Trigonal InGa4N3Sb2 from first principles

InGa4N3Sb2 was derived from InGa4As3Sb2 (R3m; itself made from GaAs by substitution) by replacing As by N.

How was it computed?
Structure relaxed by r2SCAN in a DFT program. Relaxed separately: the hybrid HSE06 and the machine-learned potential SevenNet-l3i5.

Computing times, on virtual CPUs of a shared AMD EPYC server
Method | k-points | One run
r2SCAN | 10×10×10 | 4.6 min on 1 CPU
HSE06 | 10×10×10 | 88 s on 16 CPUs
SevenNet-l3i5 | n/a | under 1 s on 1 CPU
One run is the wall time to compute the 10-atom cell from scratch, at fixed geometry with those k-points, plus any analysis of its bands, orbitals and charges, which differs between methods.

An atom moved by 1.6 Å as the cell relaxed, so its bonds may not be those that it was built with. The cell's proportions changed by 41% as it relaxed. A machine-learned potential finds that this structure, once disturbed, distorts and gains at least 68 meV per atom. HSE06 tends to make a metal's bands too wide and its moments too large, so a GGA is often nearer to measurement. The density of states is a broadened average over interpolated bands, and can be 20% or more from the value at the Fermi level itself.

Where are the atoms?
Trigonal, R3m (No. 160, hexagonal axes), with a = 3.281 Å, c = 56.711 Å
Ga 3a (0, 0, 0.9954), 3a (0, 0, 0.5672), 3a (0, 0, 0.1882), 3a (0, 0, 0.4225)
N 3a (0, 0, 0.5324), 3a (0, 0, 0.1544), 3a (0, 0, 0.7670)
In 3a (0, 0, 0.8054)
Sb 3a (0, 0, 0.9429), 3a (0, 0, 0.3745)

What does the calculation predict?
Property | r2SCAN | HSE06 | SevenNet-l3i5
Formation energy (eV/atom) | −0.027 | 0.026 | 0.001
Volume per atom (Å³) | 17.62 | 17.59 | 18.01
Density of states at E_F (states/eV per atom) | 0.26 | 0.23 | n/a
Highest phonon at Γ (cm⁻¹) | 694 | n/a | 543

It has no band gap in r2SCAN, and the states at the Fermi level are mainly Ga p and Sb p. It has none in HSE06 either.

What is known of its stability?
At 0 K, r2SCAN finds it unstable, with imaginary vibration at the zone centre (down to 26i cm⁻¹).